CsInVO4 (Imm2)

The starting structure is that of CsAlTiO4 (Imm2), with Ti replaced by V, and Al replaced by In.

VASP relaxed the atoms and the lattice in PBE+U, with PBE PAW potentials (O, V_pv, In_d, Cs_sv), a 520 eV cutoff, Gaussian smearing of 0.05 eV, U = 3.25 eV on V d and 3×3×3 k-points along the computed cell's own vectors. r2SCAN was run once at that geometry, with no U, from the same starting spins. The spins are collinear and spin–orbit coupling is left out, so no moment has an orbital part. An atom's moment is the part within a sphere round it, so the atoms' moments needn't add up to the cell's. In a test, such moments on V to Ni lay typically 0.2 to 0.4 μB from measured ordered moments. In a test, a search of spin orders like the one below ended with antiparallel spins for three in four known antiferromagnets, and with parallel ones for seven in eight ferromagnets.

Computing times, on virtual CPUs of a shared Intel Xeon server
Method | k-points | Work | Runs | Total CPU time
PBE+U (VASP) | 3×3×3 | 1 cell of 28 atoms, relaxed | 10 | 9.3 h
r2SCAN (VASP) | 3×3×3 | 1 cell of 28 atoms, fixed geometry | 1 | 1.8 h
A total includes any relaxation, mostly from another method's geometry, and further runs for band edges, spin states, other properties or references, whose cells and meshes can differ.

A machine-learned potential finds that the relaxed structure, once disturbed, distorts and gains about 7 meV per atom or more. The atoms moved far, or the cell changed much in shape, as it relaxed. So its bonds may not be those of the starting structure. The PBE+U formation energy is against the pure elements, each relaxed by the same method but with no U on V. It includes the fitted corrections of Wang et al. (2021) that the Materials Project uses: −0.687 eV for each O and −1.700 eV for each V. In a test on known compounds, such values lay typically 0.05 eV per atom from measured enthalpies, and over 0.18 in one case of ten. It doesn't show whether the crystal is stable against other compounds.

The crystal is orthorhombic (Imm2). Its 28-atom cell in POSCAR format:
CsInVO4
1.0
2.9879 -4.7811 -5.3391
-2.9879 -4.7811 5.3391
-8.9638 -4.7811 -5.3391
O V In Cs
16 4 4 4
Direct
0.2425 0.4571 0.7551
0.9824 0.4571 0.0151
0.7878 0.0024 0.7551
0.5278 0.0024 0.0151
0.5772 0.3183 0.753
0.9287 0.6698 0.753
0.2911 0.9178 0.7911
0.6429 0.7142 0.6429
0.7425 0.4571 0.2551
0.4824 0.4571 0.5151
0.2878 0.0024 0.2551
0.0278 0.0024 0.5151
0.0772 0.3183 0.253
0.4287 0.6698 0.253
0.7911 0.9178 0.2911
0.1429 0.7142 0.1429
0.8535 0.8445 0.6697
0.4858 0.4768 0.6697
0.3535 0.8445 0.1697
0.9858 0.4768 0.1697
0.5243 0.0306 0.8312
0.1382 0.6445 0.8312
0.0243 0.0306 0.3312
0.6382 0.6445 0.3312
0.0492 0.4016 0.5492
0.9686 0.0629 0.9686
0.5492 0.4016 0.0492
0.4686 0.0629 0.4686

Spin moments in μB, in the same order of atoms:
PBE+U: 0.02 −0.02 −0.02 0.02 0.02 −0.02 0.00 0.00 −0.02 0.02 0.02 −0.02 −0.02 0.02 0.00 0.00 0.94 −0.94 −0.94 0.94 0.00 0.00 0.00 0.00 0.00 0.00 0.00 0.00
r2SCAN: 0.02 −0.02 −0.02 0.02 0.02 −0.02 0.00 0.00 −0.02 0.02 0.02 −0.02 −0.02 0.02 0.00 0.00 0.87 −0.87 −0.87 0.87 0.00 0.00 0.00 0.00 0.00 0.00 0.00 0.00

Net spin moment of the 28-atom cell: PBE+U gives 0.00 μB, r2SCAN gives 0.00 μB
Formation energy: PBE+U gives −2.143 eV/atom
Volume: PBE+U gives 21.79 Å³ per atom

In PBE+U the state given has antiparallel spins that cancel, and a gap at the computed k-points. Its spins started with sizes of 3 μB on V. The cell was doubled to hold this order. The crystal was first relaxed from a start with parallel spins, and two other patterns of signs were then tried at that geometry. The lower lay 20 meV per atom of V below the first state, so it was relaxed in its turn and is the one given. The first had parallel spins, with a net moment of 4.00 μB for this cell. An order that wasn't tried may lie lower. The relaxation kept the symmetry of the atoms and their starting spins. Any distortions of under 0.02 Å were then averaged out.